Relaxed structures: In5P2AsSb2

In In5P2AsSb2, one In atom in 15 (next to 4 Sb) was replaced by Fe, Zn or Ge. All runs used one cell of 30 atoms, in which the atoms and the lattice relaxed.

In5P2AsSb2 (F222), relaxed in r2SCAN:
{"group": "F222", "cell": {"a": 6.208, "b": 6.209, "c": 30.984}, "sites": [["As", "4d", 0.25, 0.25, 0.75], ["In", "4b", 0, 0, 0.5], ["In", "8g", 0, 0, 0.1112], ["In", "8g", 0, 0, 0.2982], ["P", "8h", 0.25, 0.25, 0.1566], ["Sb", "8h", 0.25, 0.25, 0.5555]]}

In5P2AsSb2 (F222), relaxed in PBEsol:
{"group": "F222", "cell": {"a": 6.175, "b": 6.177, "c": 30.874}, "sites": [["As", "4d", 0.25, 0.25, 0.75], ["In", "4b", 0, 0, 0.5], ["In", "8g", 0, 0, 0.1113], ["In", "8g", 0, 0, 0.2982], ["P", "8h", 0.25, 0.25, 0.1565], ["Sb", "8h", 0.25, 0.25, 0.5555]]}

In5P2AsSb2 (F222), relaxed in r2SCAN+rVV10:
{"group": "F222", "cell": {"a": 6.181, "b": 6.183, "c": 30.836}, "sites": [["As", "4d", 0.25, 0.25, 0.75], ["In", "4b", 0, 0, 0.5], ["In", "8g", 0, 0, 0.1112], ["In", "8g", 0, 0, 0.2981], ["P", "8h", 0.25, 0.25, 0.1566], ["Sb", "8h", 0.25, 0.25, 0.5555]]}

Fe substituting for In (next to 4 Sb) in In5P2AsSb2 (F222), 1 in 15, spin-polarized, relaxed in r2SCAN:
{"group": "F222", "cell": {"a": 6.11, "b": 18.332, "c": 31.36}, "sites": [["As", "4d", 0.25, 0.25, 0.75], ["As", "8i", 0.25, 0.0835, 0.25], ["Fe", "4b", 0, 0, 0.5], ["In", "8f", 0, 0.1612, 0], ["In", "8g", 0, 0, 0.1101], ["In", "8g", 0, 0, 0.2985], ["In", "16k", 0.0003, 0.1668, 0.7985], ["In", "16k", 0.0032, 0.1656, 0.3898], ["P", "8h", 0.25, 0.25, 0.1557], ["P", "16k", 0.2492, 0.0835, 0.8441], ["Sb", "8h", 0.25, 0.25, 0.5545], ["Sb", "16k", 0.2299, 0.0759, 0.4472]]}

Fe substituting for In (next to 4 Sb) in In5P2AsSb2 (F222), 1 in 15, spin-polarized, relaxed in PBEsol:
{"group": "F222", "cell": {"a": 6.074, "b": 18.231, "c": 31.177}, "sites": [["As", "4d", 0.25, 0.25, 0.75], ["As", "8i", 0.25, 0.0836, 0.25], ["Fe", "4b", 0, 0, 0.5], ["In", "8f", 0, 0.1608, 0], ["In", "8g", 0, 0, 0.1095], ["In", "8g", 0, 0, 0.2988], ["In", "16k", 0.0003, 0.1669, 0.7988], ["In", "16k", 0.0036, 0.1654, 0.39], ["P", "8h", 0.25, 0.25, 0.1554], ["P", "16k", 0.2489, 0.0834, 0.8444], ["Sb", "8h", 0.25, 0.25, 0.5543], ["Sb", "16k", 0.2249, 0.0744, 0.4483]]}

Fe substituting for In (next to 4 Sb) in In5P2AsSb2 (F222), 1 in 15, spin-polarized, relaxed in r2SCAN+rVV10:
{"group": "F222", "cell": {"a": 6.08, "b": 18.242, "c": 31.256}, "sites": [["As", "4d", 0.25, 0.25, 0.75], ["As", "8i", 0.25, 0.0835, 0.25], ["Fe", "4b", 0, 0, 0.5], ["In", "8f", 0, 0.161, 0], ["In", "8g", 0, 0, 0.1102], ["In", "8g", 0, 0, 0.2985], ["In", "16k", 0.0002, 0.1668, 0.7985], ["In", "16k", 0.0033, 0.1657, 0.3898], ["P", "8h", 0.25, 0.25, 0.1558], ["P", "16k", 0.2493, 0.0836, 0.844], ["Sb", "8h", 0.25, 0.25, 0.5544], ["Sb", "16k", 0.2297, 0.0758, 0.4471]]}

Zn substituting for In (next to 4 Sb) in In5P2AsSb2 (F222), 1 in 15, relaxed in r2SCAN:
{"group": "F222", "cell": {"a": 6.131, "b": 18.386, "c": 31.242}, "sites": [["As", "4d", 0.25, 0.25, 0.75], ["As", "8i", 0.25, 0.0836, 0.25], ["In", "8f", 0, 0.1632, 0], ["In", "8g", 0, 0, 0.1096], ["In", "8g", 0, 0, 0.2985], ["In", "16k", 0.0003, 0.1668, 0.7986], ["In", "16k", 0.0037, 0.165, 0.3897], ["P", "8h", 0.25, 0.25, 0.1557], ["P", "16k", 0.249, 0.0832, 0.8442], ["Sb", "8h", 0.25, 0.25, 0.5548], ["Sb", "16k", 0.2352, 0.0778, 0.4475], ["Zn", "4b", 0, 0, 0.5]]}

Zn substituting for In (next to 4 Sb) in In5P2AsSb2 (F222), 1 in 15, relaxed in PBEsol:
{"group": "F222", "cell": {"a": 6.095, "b": 18.282, "c": 31.147}, "sites": [["As", "4d", 0.25, 0.25, 0.75], ["As", "8i", 0.25, 0.0836, 0.25], ["In", "8f", 0, 0.1631, 0], ["In", "8g", 0, 0, 0.1096], ["In", "8g", 0, 0, 0.2986], ["In", "16k", 0.0004, 0.1668, 0.7987], ["In", "16k", 0.0039, 0.165, 0.3896], ["P", "8h", 0.25, 0.25, 0.1556], ["P", "16k", 0.249, 0.0832, 0.8443], ["Sb", "8h", 0.25, 0.25, 0.5548], ["Sb", "16k", 0.2345, 0.0776, 0.4476], ["Zn", "4b", 0, 0, 0.5]]}

Zn substituting for In (next to 4 Sb) in In5P2AsSb2 (F222), 1 in 15, relaxed in r2SCAN+rVV10:
{"group": "F222", "cell": {"a": 6.101, "b": 18.297, "c": 31.124}, "sites": [["As", "4d", 0.25, 0.25, 0.75], ["As", "8i", 0.25, 0.0836, 0.25], ["In", "8f", 0, 0.1632, 0], ["In", "8g", 0, 0, 0.1096], ["In", "8g", 0, 0, 0.2984], ["In", "16k", 0.0003, 0.1668, 0.7986], ["In", "16k", 0.0038, 0.1649, 0.3897], ["P", "8h", 0.25, 0.25, 0.1557], ["P", "16k", 0.249, 0.0832, 0.8441], ["Sb", "8h", 0.25, 0.25, 0.5548], ["Sb", "16k", 0.2351, 0.0778, 0.4476], ["Zn", "4b", 0, 0, 0.5]]}

Ge substituting for In (next to 4 Sb) in In5P2AsSb2 (F222), 1 in 15, relaxed in r2SCAN:
{"group": "F222", "cell": {"a": 6.19, "b": 18.567, "c": 31.055}, "sites": [["As", "4d", 0.25, 0.25, 0.75], ["As", "8i", 0.25, 0.0836, 0.25], ["Ge", "4b", 0, 0, 0.5], ["In", "8f", 0, 0.1652, 0], ["In", "8g", 0, 0, 0.1105], ["In", "8g", 0, 0, 0.2982], ["In", "16k", 0.0005, 0.167, 0.2016], ["In", "16k", 0.0016, 0.166, 0.611], ["P", "8h", 0.25, 0.25, 0.1557], ["P", "16k", 0.2487, 0.0832, 0.8437], ["Sb", "8h", 0.25, 0.25, 0.5553], ["Sb", "16k", 0.2411, 0.0805, 0.4462]]}

Ge substituting for In (next to 4 Sb) in In5P2AsSb2 (F222), 1 in 15, relaxed in PBEsol:
{"group": "F222", "cell": {"a": 6.163, "b": 18.486, "c": 30.873}, "sites": [["As", "4d", 0.25, 0.25, 0.75], ["As", "8i", 0.25, 0.0838, 0.25], ["Ge", "4b", 0, 0, 0.5], ["In", "8f", 0, 0.166, 0], ["In", "8g", 0, 0, 0.1103], ["In", "8g", 0, 0, 0.2983], ["In", "16k", 0.0006, 0.1672, 0.2014], ["In", "16k", 0.0021, 0.1655, 0.6112], ["P", "8h", 0.25, 0.25, 0.1553], ["P", "16k", 0.2479, 0.0829, 0.8438], ["Sb", "8h", 0.25, 0.25, 0.5557], ["Sb", "16k", 0.2407, 0.0806, 0.4467]]}

Ge substituting for In (next to 4 Sb) in In5P2AsSb2 (F222), 1 in 15, relaxed in r2SCAN+rVV10:
{"group": "F222", "cell": {"a": 6.162, "b": 18.483, "c": 30.914}, "sites": [["As", "4d", 0.25, 0.25, 0.75], ["As", "8i", 0.25, 0.0835, 0.25], ["Ge", "4b", 0, 0, 0.5], ["In", "8f", 0, 0.165, 0], ["In", "8g", 0, 0, 0.1106], ["In", "8g", 0, 0, 0.2982], ["In", "16k", 0.0005, 0.167, 0.2016], ["In", "16k", 0.0015, 0.166, 0.611], ["P", "8h", 0.25, 0.25, 0.1557], ["P", "16k", 0.2487, 0.0832, 0.8437], ["Sb", "8h", 0.25, 0.25, 0.5553], ["Sb", "16k", 0.241, 0.0805, 0.4461]]}
